Relaxed structures: ZnAlNO

In ZnAlNO, every Zn atom was replaced by Mg, Co, Cd or Hg. Each began in the structure of ZnAlNO, and the atoms and the lattice relaxed within its symmetry.

ZnAlNO (Pmc21), relaxed in HSE06 (VASP):
{"group": "Pmc2_1", "cell": {"a": 3.149, "b": 5.534, "c": 5.089}, "sites": [["Al", "2b", 0.5, 0.3357, 0.5139], ["N", "2a", 0, 0.1906, 0.6149], ["O", "2b", 0.5, 0.3618, 0.1557], ["Zn", "2a", 0, 0.1508, 0.0013]]}

ZnAlNO (Pmc21), relaxed in PBEsol (VASP):
{"group": "Pmc2_1", "cell": {"a": 3.151, "b": 5.503, "c": 5.102}, "sites": [["Al", "2b", 0.5, 0.3348, 0.5137], ["N", "2a", 0, 0.1892, 0.6174], ["O", "2b", 0.5, 0.3594, 0.1551], ["Zn", "2a", 0, 0.1501, 0.9997]]}

MgAlNO (Pmc21), relaxed in HSE06 (VASP):
{"group": "Pmc2_1", "cell": {"a": 3.185, "b": 5.647, "c": 4.925}, "sites": [["Al", "2b", 0.5, 0.3336, 0.5149], ["Mg", "2a", 0, 0.1651, 0.0249], ["N", "2a", 0, 0.191, 0.6039], ["O", "2b", 0.5, 0.3619, 0.142]]}

MgAlNO (Pmc21), relaxed in PBEsol (VASP):
{"group": "Pmc2_1", "cell": {"a": 3.197, "b": 5.666, "c": 4.929}, "sites": [["Al", "2b", 0.5, 0.3336, 0.5153], ["Mg", "2a", 0, 0.165, 0.0255], ["N", "2a", 0, 0.1907, 0.6039], ["O", "2b", 0.5, 0.3614, 0.1411]]}

MgAlNO (Pmc21), relaxed in r2SCAN (VASP):
{"group": "Pmc2_1", "cell": {"a": 3.187, "b": 5.646, "c": 4.92}, "sites": [["Al", "2b", 0.5, 0.3335, 0.5148], ["Mg", "2a", 0, 0.1653, 0.0255], ["N", "2a", 0, 0.191, 0.6039], ["O", "2b", 0.5, 0.3618, 0.1416]]}

CoAlNO (Pmc21), spin-polarized, not the ground state, relaxed in PBEsol (VASP):
{"group": "Pmc2_1", "cell": {"a": 3.088, "b": 5.535, "c": 5.008}, "sites": [["Al", "2b", 0.5, 0.3348, 0.5109], ["Co", "2a", 0, 0.1374, 0.0002], ["N", "2a", 0, 0.1852, 0.6243], ["O", "2b", 0.5, 0.3624, 0.1504]]}

CoAlNO (Pmc21), spin-polarized, not the ground state, relaxed in r2SCAN (VASP):
{"group": "Pmc2_1", "cell": {"a": 3.156, "b": 5.562, "c": 4.987}, "sites": [["Al", "2b", 0.5, 0.3298, 0.5143], ["Co", "2a", 0, 0.1583, 0.0097], ["N", "2a", 0, 0.1837, 0.6101], ["O", "2b", 0.5, 0.3675, 0.1517]]}

CdAlNO (Pmc21), relaxed in PBEsol (VASP):
{"group": "Pmc2_1", "cell": {"a": 3.221, "b": 5.978, "c": 5.307}, "sites": [["Al", "2b", 0.5, 0.3424, 0.5128], ["Cd", "2a", 0, 0.155, 0.0066], ["N", "2a", 0, 0.2035, 0.5936], ["O", "2b", 0.5, 0.3885, 0.1728]]}

HgAlNO (Pmma), relaxed in PBEsol (VASP):
{"group": "Pmma", "cell": {"a": 6.273, "b": 3.253, "c": 6.213}, "sites": [["Al", "2f", 0.25, 0.5, 0.3824], ["Hg", "2a", 0, 0, 0], ["N", "2e", 0.25, 0, 0.2107], ["O", "2d", 0, 0.5, 0.5]]}

HgAlNO (Pmma), relaxed in r2SCAN (VASP):
{"group": "Pmma", "cell": {"a": 6.256, "b": 3.252, "c": 6.245}, "sites": [["Al", "2f", 0.25, 0.5, 0.3833], ["Hg", "2a", 0, 0, 0], ["N", "2e", 0.25, 0, 0.2131], ["O", "2d", 0, 0.5, 0.5]]}

CdAlNO (Pmc21), held on the lattice of ZnAlNO, relaxed in HSE06 (VASP):
{"group": "Pmc2_1", "cell": {"a": 3.149, "b": 5.535, "c": 5.089}, "sites": [["Al", "2b", 0.5, "1/3", 0.5136], ["Cd", "2a", 0, 0.1695, 0.0065], ["N", "2a", 0, 0.2006, 0.5901], ["O", "2b", 0.5, 0.3889, 0.1756]]}

CdAlNO (Pmc21), held on the lattice of ZnAlNO, relaxed in PBEsol (VASP):
{"group": "Pmc2_1", "cell": {"a": 3.151, "b": 5.503, "c": 5.102}, "sites": [["Al", "2b", 0.5, 0.3308, 0.5137], ["Cd", "2a", 0, 0.1719, 0.0045], ["N", "2a", 0, 0.198, 0.5912], ["O", "2b", 0.5, 0.3891, 0.1764]]}
